NiAlAs (F-43m)

NiAlAs was modelled from NiAlP (F-43m) by replacing P by As.

Method
r2SCAN: meta-GGA DFT (our DFT code), gave the structure
HSE06: hybrid DFT (our DFT code), relaxed for itself
PBEsol: plane-wave DFT (VASP), relaxed for itself
RPA@r2SCAN: random-phase approximation (VASP), at the r2SCAN geometry

Computing times, on virtual CPUs of a shared AMD EPYC server
Method | k-points | One run
r2SCAN (our DFT code) | 11×11×11 | 19 s on 1 CPU
r2SCAN (VASP) | 11×11×11 | not given
PBEsol (VASP) | 11×11×11 | not given
SCAN (VASP) | 11×11×11 | not given
HSE06 (our DFT code) | 9×9×9 | 33 s on 2 CPUs
HISS (our DFT code) | 9×9×9 | 35 s on 2 CPUs
RPA@r2SCAN (VASP) | n/a | not given
PBEsol+DMFT (w2dynamics) | 18×18×18 | not given
One run is the wall time to compute the 3-atom cell from scratch, at fixed geometry with those k-points, plus any analysis of its bands, orbitals and charges, which differs between methods. The RPA's time for a cell covers about twenty starts of its program, on the primitive cell and several k-meshes, which count as one run. DMFT's k-points and times are for primitive cells, which can have fewer atoms, and one run covers its bands and all the iterations of its loop.

The properties listed below are for a state with no moment on Ni. The RPA's numerical error is about 5 meV per atom in a crystal with a clear gap and 15 in one without, or at times three times that, so it doesn't resolve smaller differences. Its formation energies count from magnetic elements whose own energies can be 0.1 to 0.2 eV per atom off. HSE06 tends to make a metal's bands too wide and its moments too large, so a GGA is often nearer to measurement. The density of states is a broadened average over interpolated bands, and can be 20% or more from the value at the Fermi level itself.

Structure
The crystal is cubic (F-43m). Its primitive cell in extended XYZ format, in Å:
3
Lattice="0 2.8083 2.8083 2.8083 0 2.8083 2.8083 2.8083 0" pbc="T T T"
Al 4.212 4.212 4.212
As 1.404 1.404 1.404
Ni 0 0 0

Properties
Property | r2SCAN | HSE06 | PBEsol | RPA@r2SCAN
Formation energy (eV/atom) | −0.460 | −0.534 | −0.465 | −0.439
Volume per atom (Å³) | 14.77 | 14.64 | 14.75 | n/a
Bulk modulus (GPa) | n/a | 132 | 128 | n/a
Density of states at E_F (states/eV per atom) | 0.21 | 0.16 | 0.24 | n/a
Shear modulus (GPa) | n/a | 47 | 45 | n/a
Debye temperature from elasticity (K) | n/a | 380 | 374 | n/a
Highest phonon at Γ (cm⁻¹) | 278 | 276 | 279 | n/a

It has no band gap in r2SCAN. It has none in HSE06 or HISS either. Dynamical mean-field theory (PBEsol+DMFT in w2dynamics; U = 8.5 eV and J = 0.93 eV on Ni d; a static U of 2 eV on As p) describes the paramagnet at 600 K. Such results depend on U and J, and some true Mott insulators stay metals. The paramagnet is a Fermi liquid. It has a mass enhancement of 1.1 and no large unscreened d moment.

Stability
At 0 K, r2SCAN finds no imaginary vibration at the zone centre.